Relaxed structures: Lu2Si2O7

Biaxial strain was applied to Lu2Si2O7 in the (001) plane. Positive strain is tensile. The atoms and the rest of the lattice relaxed, so that the only stress is the imposed one.

Lu2Si2O7 (C2/m), +1% biaxial strain in the (001) plane, relaxed in PBE (VASP):
{"group": "C2/m", "cell": {"a": 6.831, "b": 8.958, "c": 4.715, "beta": 102.55}, "sites": [["Lu", "4g", 0, 0.3095, 0], ["O", "2c", 0, 0, 0.5], ["O", "4i", 0.1145, 0.5, 0.2837], ["O", "8j", 0.2342, 0.1516, 0.2148], ["Si", "4i", 0.2184, 0, 0.4076]]}

Lu2Si2O7 (C2/m), +2% biaxial strain in the (001) plane, relaxed in PBE (VASP):
{"group": "C2/m", "cell": {"a": 6.899, "b": 9.047, "c": 4.67, "beta": 102.83}, "sites": [["Lu", "4g", 0, 0.3103, 0], ["O", "2c", 0, 0, 0.5], ["O", "4i", 0.1153, 0.5, 0.2838], ["O", "8j", 0.2326, 0.1507, 0.2125], ["Si", "4i", 0.2162, 0, 0.4055]]}

Lu2Si2O7 (C2/m), +3% biaxial strain in the (001) plane, relaxed in PBE (VASP):
{"group": "C2/m", "cell": {"a": 6.966, "b": 9.135, "c": 4.625, "beta": 103.11}, "sites": [["Lu", "4g", 0, 0.3111, 0], ["O", "2c", 0, 0, 0.5], ["O", "4i", 0.1161, 0.5, 0.2839], ["O", "8j", 0.231, 0.1499, 0.2104], ["Si", "4i", 0.2141, 0, 0.4035]]}

Lu2Si2O7 (C2/m), +3% biaxial strain in the (001) plane, other dimensions held, relaxed in PBE (VASP):
{"group": "C2/m", "cell": {"a": 6.966, "b": 9.135, "c": 4.767, "beta": 102.64}, "sites": [["Lu", "4g", 0, 0.3117, 0], ["O", "2c", 0, 0, 0.5], ["O", "4i", 0.1177, 0.5, 0.2865], ["O", "8j", 0.2311, 0.1495, 0.2124], ["Si", "4i", 0.2151, 0, 0.4056]]}
